Relaxed structures: V3MnGa2C2

One point defect at a time was put into V3MnGa2C2: C vacancy (next to 6 V); Mn vacancy; H interstitial. The perfect cell has 32 atoms. Its lattice was held, and the atoms relaxed.

A neutral C vacancy (next to 6 V) in V3MnGa2C2 (P3m1), 32-atom cell, spin-polarized, relaxed in r2SCAN:
{"group": "P3m1", "cell": {"a": 5.838, "c": 12.719}, "sites": [["C", "1b", "1/3", "2/3", 0.9171], ["C", "3d", 0.3333, 0.1666, 0.9172], ["C", "3d", 0.3335, 0.1668, 0.4189], ["Ga", "1a", 0, 0, 0.6658], ["Ga", "1c", "2/3", "1/3", 0.1696], ["Ga", "3d", 0.1665, 0.333, 0.1669], ["Ga", "3d", 0.5002, 0.0005, 0.6696], ["Mn", "1c", "2/3", "1/3", 0.8327], ["Mn", "3d", 0.1664, 0.3327, 0.8315], ["V", "1a", 0, 0, 0.0015], ["V", "1a", 0, 0, 0.334], ["V", "1c", "2/3", "1/3", 0.5039], ["V", "3d", 0.0001, 0.5001, 0.0024], ["V", "3d", 0.0045, 0.5023, 0.3325], ["V", "3d", 0.1701, 0.3401, 0.5045]]}

A neutral C vacancy (next to 6 V) in V3MnGa2C2 (P3m1), 32-atom cell, spin-polarized, relaxed in PBEsol:
{"group": "P3m1", "cell": {"a": 5.796, "c": 12.53}, "sites": [["C", "1a", 0, 0, 0.9102], ["C", "3d", 0.5001, 0.0001, 0.42], ["C", "3d", 0.5001, 0.0003, 0.9095], ["Ga", "1b", "1/3", "2/3", 0.1679], ["Ga", "1c", "2/3", "1/3", 0.6712], ["Ga", "3d", 0.1674, 0.3348, 0.6747], ["Ga", "3d", 0.3333, 0.1666, 0.1655], ["Mn", "1b", "1/3", "2/3", 0.8366], ["Mn", "3d", 0.3327, 0.1664, 0.835], ["V", "1b", "1/3", "2/3", 0.5056], ["V", "1c", "2/3", "1/3", 0.3341], ["V", "1c", "2/3", "1/3", 0.9987], ["V", "3d", 0.1648, 0.3297, 0.3326], ["V", "3d", 0.1669, 0.3338, 0.9997], ["V", "3d", 0.3274, 0.1637, 0.5066]]}

A neutral Mn vacancy in V3MnGa2C2 (P3m1), 32-atom cell, spin-polarized, relaxed in r2SCAN:
{"group": "P3m1", "cell": {"a": 5.838, "c": 12.719}, "sites": [["C", "1c", "2/3", "1/3", 0.4189], ["C", "1c", "2/3", "1/3", 0.9132], ["C", "3d", 0.1666, 0.3331, 0.4195], ["C", "3d", 0.1697, 0.3394, 0.9171], ["Ga", "1a", 0, 0, 0.1656], ["Ga", "1b", "1/3", "2/3", 0.6721], ["Ga", "3d", 0.3279, 0.1639, 0.6731], ["Ga", "3d", 0.5016, 0.0032, 0.1657], ["Mn", "3d", 0.0006, 0.5003, 0.8324], ["V", "1a", 0, 0, 0.5065], ["V", "1b", "1/3", "2/3", 0.0028], ["V", "1b", "1/3", "2/3", 0.332], ["V", "3d", 0.3264, 0.1632, 0.9969], ["V", "3d", 0.3328, 0.1664, 0.3327], ["V", "3d", 0.5001, 0.0001, 0.5055]]}

A neutral Mn vacancy in V3MnGa2C2 (P3m1), 32-atom cell, spin-polarized, relaxed in PBEsol:
{"group": "P3m1", "cell": {"a": 5.796, "c": 12.53}, "sites": [["C", "1c", "2/3", "1/3", 0.4203], ["C", "1c", "2/3", "1/3", 0.9069], ["C", "3d", 0.1659, 0.3317, 0.9069], ["C", "3d", 0.1664, 0.3329, 0.4207], ["Ga", "1a", 0, 0, 0.1654], ["Ga", "1b", "1/3", "2/3", 0.6769], ["Ga", "3d", 0.3274, 0.1637, 0.6784], ["Ga", "3d", 0.5015, 0.003, 0.1639], ["Mn", "3d", 0.0053, 0.5027, 0.8377], ["V", "1a", 0, 0, 0.5099], ["V", "1b", "1/3", "2/3", 0.0003], ["V", "1b", "1/3", "2/3", 0.332], ["V", "3d", 0.0002, 0.5001, 0.5072], ["V", "3d", 0.3242, 0.1621, 0.9944], ["V", "3d", 0.3328, 0.1664, 0.3331]]}

A neutral H interstitial in V3MnGa2C2 (P3m1), 32-atom cell, spin-polarized, relaxed in r2SCAN:
{"group": "P3m1", "cell": {"a": 5.838, "c": 12.719}, "sites": [["C", "1a", 0, 0, 0.4123], ["C", "1a", 0, 0, 0.9169], ["C", "3d", 0.5, 0, 0.4192], ["C", "3d", 0.5001, 0.0002, 0.9175], ["Ga", "1b", "1/3", "2/3", 0.1666], ["Ga", "1c", "2/3", "1/3", 0.6687], ["Ga", "3d", 0.1742, 0.3484, 0.6727], ["Ga", "3d", 0.3344, 0.1672, 0.1672], ["H", "1a", 0, 0, 0.5806], ["Mn", "1b", "1/3", "2/3", 0.8354], ["Mn", "3d", 0.3332, 0.1666, 0.8315], ["V", "1b", "1/3", "2/3", 0.505], ["V", "1c", "2/3", "1/3", 0.0021], ["V", "1c", "2/3", "1/3", 0.3331], ["V", "3d", 0.1662, 0.3325, 0.0026], ["V", "3d", 0.1678, 0.3355, 0.3313], ["V", "3d", 0.3283, 0.1642, 0.5061]]}

A neutral H interstitial in V3MnGa2C2 (P3m1), 32-atom cell, spin-polarized, relaxed in PBEsol:
{"group": "P3m1", "cell": {"a": 5.796, "c": 12.53}, "sites": [["C", "1a", 0, 0, 0.4137], ["C", "1a", 0, 0, 0.9104], ["C", "3d", 0.5, 0, 0.4198], ["C", "3d", 0.5006, 0.0011, 0.9111], ["Ga", "1b", "1/3", "2/3", 0.165], ["Ga", "1c", "2/3", "1/3", 0.6734], ["Ga", "3d", 0.1737, 0.3473, 0.6773], ["Ga", "3d", 0.3342, 0.1671, 0.1657], ["H", "1a", 0, 0, 0.5834], ["Mn", "1b", "1/3", "2/3", 0.8389], ["Mn", "3d", 0.333, 0.1665, 0.8347], ["V", "1b", "1/3", "2/3", 0.5061], ["V", "1c", "2/3", "1/3", 0.0001], ["V", "1c", "2/3", "1/3", 0.3328], ["V", "3d", 0.1662, 0.3324, 0.0004], ["V", "3d", 0.1677, 0.3354, 0.3313], ["V", "3d", 0.3289, 0.1645, 0.5068]]}
